Relaxed structures: CdPb3S3Se

In CdPb3S3Se, every Pb atom was replaced by Zn, Sn or Hg. Each began in the structure of CdPb3S3Se, and the atoms and the lattice relaxed within its symmetry.

CdZn3S3Se (R3m), unstable to distortion according to a learned potential, relaxed in r2SCAN (VASP):
{"group": "R3m", "cell": {"a": 3.688, "c": 36.404}, "sites": [["Cd", "3a", 0, 0, 0.1259], ["S", "3a", 0, 0, 0.2498], ["S", "3a", 0, 0, 0.5051], ["S", "3a", 0, 0, 0.7465], ["Se", "3a", 0, 0, 0.9986], ["Zn", "3a", 0, 0, 0.375], ["Zn", "3a", 0, 0, 0.6224], ["Zn", "3a", 0, 0, 0.8768]]}

CdZn3S3Se (R3m), unstable to distortion according to a learned potential, relaxed in PBEsol (VASP):
{"group": "R3m", "cell": {"a": 3.647, "c": 36.263}, "sites": [["Cd", "3a", 0, 0, 0.8739], ["S", "3a", 0, 0, 0.2534], ["S", "3a", 0, 0, 0.4947], ["S", "3a", 0, 0, 0.7501], ["Se", "3a", 0, 0, 0.0013], ["Zn", "3a", 0, 0, 0.1236], ["Zn", "3a", 0, 0, 0.3785], ["Zn", "3a", 0, 0, 0.6244]]}

CdSn3S3Se (R3m), relaxed in PBEsol (VASP):
{"group": "R3m", "cell": {"a": 4.058, "c": 39.354}, "sites": [["Cd", "3a", 0, 0, 0.1258], ["S", "3a", 0, 0, 0.247], ["S", "3a", 0, 0, 0.4961], ["S", "3a", 0, 0, 0.7559], ["Se", "3a", 0, 0, 0.0014], ["Sn", "3a", 0, 0, 0.3801], ["Sn", "3a", 0, 0, 0.6222], ["Sn", "3a", 0, 0, 0.8715]]}

CdHg3S3Se (R3m), unstable to distortion according to a learned potential, relaxed in PBEsol (VASP):
{"group": "R3m", "cell": {"a": 3.887, "c": 38.32}, "sites": [["Cd", "3a", 0, 0, 0.8739], ["Hg", "3a", 0, 0, 0.1262], ["Hg", "3a", 0, 0, 0.3777], ["Hg", "3a", 0, 0, 0.6221], ["S", "3a", 0, 0, 0.2472], ["S", "3a", 0, 0, 0.5012], ["S", "3a", 0, 0, 0.7519], ["Se", "3a", 0, 0, 0.9998]]}

CdSn3S3Se (R3m), held on the lattice of CdPb3S3Se, relaxed in r2SCAN (VASP):
{"group": "R3m", "cell": {"a": 4.165, "c": 40.906}, "sites": [["Cd", "3a", 0, 0, 0.1202], ["S", "3a", 0, 0, 0.251], ["S", "3a", 0, 0, 0.5003], ["S", "3a", 0, 0, 0.7604], ["Se", "3a", 0, 0, 0.0044], ["Sn", "3a", 0, 0, 0.3764], ["Sn", "3a", 0, 0, 0.619], ["Sn", "3a", 0, 0, 0.8684]]}

CdSn3S3Se (R3m), held on the lattice of CdPb3S3Se, relaxed in PBEsol (VASP):
{"group": "R3m", "cell": {"a": 4.12, "c": 40.344}, "sites": [["Cd", "3a", 0, 0, 0.1251], ["S", "3a", 0, 0, 0.2477], ["S", "3a", 0, 0, 0.4964], ["S", "3a", 0, 0, 0.7564], ["Se", "3a", 0, 0, 0.0018], ["Sn", "3a", 0, 0, 0.3796], ["Sn", "3a", 0, 0, 0.6219], ["Sn", "3a", 0, 0, 0.8711]]}
